Relaxed structures: V3B2

Films of V3B2 with (101) faces were cut to different thicknesses. Each has the bulk's composition, and bare surfaces. The in-plane lattice was held at the bulk's, and all atoms relaxed.

The (101) surface of V3B2 (P4/mbm), 5.3 Å film, relaxed in r2SCAN:
20
Lattice="5.7008 0 0 0 6.4453 0 0 0 17.9049" pbc="T T F"
V 3.945 4.898 6.656
B 0.613 1.921 6.817
V 2.768 2.589 6.972
B 5.032 3.025 7.181
V 1.829 0.285 7.484
V 4.718 0.935 7.858
B 2.241 4.535 7.961
V 5.689 5.029 8.228
B 3.494 5.63 8.599
V 1.026 2.782 8.815
V 3.876 3.397 9.09
B 0.644 0.548 9.306
V 2.839 1.149 9.677
B 5.091 1.643 9.944
V 1.867 5.244 10.047
V 4.679 5.894 10.421
B 2.181 3.153 10.724
V 5.618 3.59 10.933
B 3.464 4.258 11.088
V 1.095 1.281 11.249

The (101) surface of V3B2 (P4/mbm), 5.3 Å film, relaxed in PBEsol:
20
Lattice="5.677 0 0 0 6.4138 0 0 0 17.9049" pbc="T T F"
V 3.923 4.859 6.667
B 0.617 1.912 6.831
V 2.766 2.565 6.973
B 5.012 3.015 7.209
V 1.822 0.278 7.491
V 4.692 0.932 7.868
B 2.227 4.503 7.967
V 5.666 5.008 8.232
B 3.481 5.602 8.598
V 1.018 2.765 8.814
V 3.856 3.384 9.091
B 0.642 0.546 9.307
V 2.827 1.14 9.673
B 5.066 1.645 9.937
V 1.854 5.216 10.037
V 4.66 5.87 10.414
B 2.174 3.134 10.696
V 5.604 3.583 10.932
B 3.455 4.236 11.074
V 1.084 1.289 11.238

The (101) surface of V3B2 (P4/mbm), 6.6 Å film, relaxed in r2SCAN:
25
Lattice="5.7008 0 0 0 6.4453 0 0 0 19.2258" pbc="T T F"
V 3.94 4.864 6.652
B 0.604 1.911 6.812
V 2.773 2.589 6.979
B 5.01 3.022 7.184
V 1.818 0.282 7.509
V 4.702 0.929 7.837
B 2.253 4.521 7.955
V 0.002 5.015 8.211
B 3.491 5.63 8.584
V 1.012 2.761 8.776
V 3.883 3.448 9.145
B 0.636 0.572 9.319
V 2.85 1.129 9.613
B 5.065 1.686 9.907
V 1.818 5.255 10.081
V 4.688 5.942 10.449
B 2.21 3.074 10.642
V 5.699 3.688 11.015
B 3.448 4.183 11.27
V 0.999 1.329 11.389
V 3.883 1.976 11.717
B 0.69 5.682 12.042
V 2.928 6.114 12.247
B 5.097 0.347 12.414
V 1.761 3.84 12.574

The (101) surface of V3B2 (P4/mbm), 6.6 Å film, relaxed in PBEsol:
25
Lattice="5.677 0 0 0 6.4138 0 0 0 19.2258" pbc="T T F"
V 3.921 4.831 6.67
B 0.604 1.904 6.829
V 2.766 2.564 6.985
B 4.989 3.009 7.217
V 1.813 0.275 7.516
V 4.68 0.924 7.852
B 2.241 4.488 7.968
V 0.003 4.994 8.216
B 3.477 5.601 8.591
V 1.007 2.746 8.783
V 3.869 3.434 9.152
B 0.635 0.566 9.32
V 2.839 1.124 9.613
B 5.042 1.681 9.906
V 1.808 5.227 10.074
V 4.67 5.915 10.442
B 2.2 3.06 10.635
V 5.674 3.667 11.009
B 3.436 4.173 11.257
V 0.997 1.323 11.374
V 3.864 1.972 11.71
B 0.688 5.651 12.009
V 2.911 6.097 12.241
B 5.073 0.343 12.397
V 1.756 3.83 12.556

The (101) surface of V3B2 (P4/mbm), 7.9 Å film, relaxed in r2SCAN:
30
Lattice="5.7008 0 0 0 6.4453 0 0 0 20.5467" pbc="T T F"
V 3.945 4.873 6.644
B 0.614 1.916 6.809
V 2.783 2.607 6.983
B 5.023 3.024 7.18
V 1.816 0.277 7.495
V 4.706 0.933 7.842
B 2.246 4.53 7.96
V 0.003 5.021 8.207
B 3.5 5.633 8.586
V 1.016 2.763 8.787
V 3.877 3.433 9.125
B 0.627 0.559 9.306
V 2.84 1.132 9.598
B 5.069 1.68 9.901
V 1.842 5.252 10.074
V 4.692 5.976 10.473
B 2.218 3.103 10.646
V 5.69 3.651 10.949
B 3.478 4.224 11.241
V 1.026 1.35 11.422
V 3.866 2.02 11.76
B 0.649 5.595 11.961
V 2.854 6.207 12.34
B 5.097 0.253 12.587
V 1.855 3.85 12.704
V 4.666 4.505 13.051
B 2.173 1.759 13.367
V 5.634 2.176 13.564
B 3.464 2.867 13.738
V 1.094 6.355 13.903

The (101) surface of V3B2 (P4/mbm), 7.9 Å film, relaxed in PBEsol:
30
Lattice="5.677 0 0 0 6.4138 0 0 0 20.5467" pbc="T T F"
V 3.924 4.836 6.666
B 0.614 1.909 6.831
V 2.777 2.581 6.992
B 5.001 3.011 7.219
V 1.809 0.269 7.508
V 4.682 0.927 7.861
B 2.233 4.495 7.975
V 0.005 4.999 8.216
B 3.486 5.602 8.596
V 1.008 2.747 8.798
V 3.86 3.419 9.137
B 0.628 0.554 9.312
V 2.83 1.126 9.598
B 5.047 1.675 9.904
V 1.834 5.227 10.077
V 4.672 5.947 10.47
B 2.208 3.084 10.642
V 5.668 3.633 10.948
B 3.467 4.205 11.234
V 1.022 1.34 11.41
V 3.847 2.012 11.749
B 0.647 5.571 11.951
V 2.843 6.174 12.33
B 5.072 0.264 12.572
V 1.844 3.832 12.686
V 4.648 4.491 13.039
B 2.163 1.749 13.328
V 5.616 2.178 13.555
B 3.453 2.851 13.715
V 1.085 6.338 13.881

The (101) surface of V3B2 (P4/mbm), 9.2 Å film, relaxed in r2SCAN:
35
Lattice="5.7008 0 0 0 6.4453 0 0 0 21.8677" pbc="T T F"
V 3.937 4.877 6.64
B 0.603 1.916 6.804
V 2.767 2.597 6.969
B 5.012 3.027 7.176
V 1.817 0.279 7.496
V 4.699 0.936 7.832
B 2.25 4.53 7.957
V 0.005 5.019 8.2
B 3.497 5.635 8.58
V 1.019 2.765 8.783
V 3.875 3.441 9.131
B 0.628 0.565 9.307
V 2.841 1.135 9.596
B 5.06 1.685 9.898
V 1.834 5.25 10.077
V 4.691 5.974 10.467
B 2.224 3.092 10.641
V 0 3.654 10.934
B 3.477 4.216 11.227
V 1.01 1.334 11.401
V 3.866 2.058 11.791
B 0.641 5.623 11.969
V 2.86 6.172 12.272
B 5.073 0.297 12.561
V 1.826 3.867 12.737
V 4.682 4.543 13.085
B 2.204 1.673 13.288
V 5.696 2.289 13.668
B 3.451 2.777 13.911
V 1.002 6.371 14.036
V 3.884 0.584 14.372
B 0.689 4.28 14.692
V 2.934 4.71 14.898
B 5.098 5.391 15.064
V 1.764 2.43 15.228

The (101) surface of V3B2 (P4/mbm), 9.2 Å film, relaxed in PBEsol:
35
Lattice="5.677 0 0 0 6.4138 0 0 0 21.8677" pbc="T T F"
V 3.919 4.838 6.667
B 0.604 1.905 6.83
V 2.762 2.572 6.984
B 4.991 3.011 7.219
V 1.812 0.268 7.512
V 4.677 0.928 7.856
B 2.237 4.495 7.976
V 0.007 4.995 8.216
B 3.484 5.602 8.596
V 1.012 2.746 8.797
V 3.859 3.421 9.144
B 0.629 0.558 9.317
V 2.83 1.127 9.603
B 5.038 1.677 9.907
V 1.825 5.222 10.082
V 4.671 5.944 10.47
B 2.212 3.073 10.642
V 0 3.636 10.934
B 3.465 4.199 11.226
V 1.006 1.328 11.398
V 3.852 2.05 11.786
B 0.639 5.595 11.96
V 2.847 6.145 12.265
B 5.048 0.3 12.551
V 1.818 3.85 12.723
V 4.665 4.526 13.07
B 2.193 1.669 13.272
V 5.67 2.277 13.652
B 3.44 2.776 13.891
V 1 6.344 14.011
V 3.865 0.59 14.355
B 0.686 4.261 14.648
V 2.915 4.7 14.883
B 5.073 5.367 15.038
V 1.758 2.434 15.201
